Relaxed structures: Bi3SbSe6

One point defect at a time was put into a sheet of Bi3SbSe6: Se vacancy (site 2 of 6); Bi-on-Se antisite (site 6 of 6); Bi vacancy (site 2 of 3). The perfect cell has 20 atoms. Its lattice was held, and the atoms relaxed.

A sheet of Bi3SbSe6, relaxed in LDA (VASP):
20
Lattice="4.0526 7.029 0 -8.1053 0 0 0 0 20.0068" pbc="T T F"
Se -4.053 2.429 6.534
Se 0 2.429 6.534
Se -2.026 5.777 6.562
Se 2.026 5.777 6.562
Bi -6.079 1.181 8.096
Bi -2.026 1.181 8.096
Sb -4.053 4.671 8.08
Sb 0 4.671 8.08
Se -2.026 3.524 9.95
Se 2.026 3.524 9.95
Se -4.053 7.022 9.967
Se 0 7.022 9.967
Bi -4.053 2.34 11.854
Bi 0 2.34 11.854
Bi -2.026 5.86 11.912
Bi 2.026 5.86 11.912
Se -6.079 1.175 13.456
Se -2.026 1.175 13.456
Se -4.053 4.681 13.469
Se 0 4.681 13.469

A neutral Se vacancy (site 2 of 6) in a sheet of Bi3SbSe6, 20-atom cell, relaxed in LDA (VASP):
19
Lattice="4.0526 7.029 0 -8.1053 0 0 0 0 20.0068" pbc="T T F"
Se -4.011 2.438 6.596
Se -0.042 2.438 6.596
Se -2.026 5.753 6.63
Bi -2.026 1.024 8.085
Bi -6.079 1.202 8.057
Sb -4.081 4.711 8.123
Sb 0.029 4.711 8.123
Se -2.026 3.531 9.85
Se 2.026 3.537 9.949
Se -4.045 7.025 9.968
Se -0.008 7.025 9.968
Bi -4.053 2.347 11.857
Bi 0.001 2.347 11.857
Bi -2.026 5.839 11.897
Bi 2.026 5.87 11.889
Se -6.079 1.181 13.417
Se -2.026 1.184 13.434
Se -4.061 4.69 13.448
Se 0.009 4.69 13.448

A neutral Bi-on-Se antisite (site 6 of 6) in a sheet of Bi3SbSe6, 20-atom cell, relaxed in LDA (VASP):
20
Lattice="4.0526 7.029 0 -8.1053 0 0 0 0 20.0068" pbc="T T F"
Se -4.067 2.462 6.519
Se 0.014 2.462 6.519
Se 2.026 5.753 6.549
Se -2.026 5.732 6.577
Bi -2.026 1.187 8.046
Bi -6.079 1.189 8.06
Sb -4.052 4.675 8.109
Sb -0.001 4.675 8.109
Se -2.026 3.515 9.823
Se 2.026 3.514 9.933
Se 0.006 7.028 9.939
Se 4.047 7.028 9.939
Bi -4.088 2.327 11.878
Bi 0.035 2.327 11.878
Bi -2.026 5.863 11.9
Bi 2.026 5.876 11.866
Se -2.026 1.197 13.414
Se -4.044 4.679 13.427
Se -0.009 4.679 13.427
Bi -6.079 1.152 13.85

A neutral Bi vacancy (site 2 of 3) in a sheet of Bi3SbSe6, 20-atom cell, spin-polarized, relaxed in LDA (VASP):
19
Lattice="4.0526 7.029 0 -8.1053 0 0 0 0 20.0068" pbc="T T F"
Se 0 2.489 6.568
Se -4.053 2.55 6.606
Se -2.098 5.692 6.655
Se 2.098 5.692 6.655
Bi -6.086 1.182 8.096
Bi -2.019 1.182 8.096
Sb 0 4.669 8.175
Sb -4.053 4.677 8.286
Se -6.042 3.541 9.845
Se -2.064 3.541 9.845
Se -4.053 6.929 9.845
Se 0 7.01 9.93
Bi -4.053 2.276 11.982
Bi -1.978 5.871 11.993
Bi 1.978 5.871 11.993
Se -6.249 1.255 13.237
Se -1.857 1.255 13.237
Se 0 4.622 13.374
Se -4.053 4.67 13.485
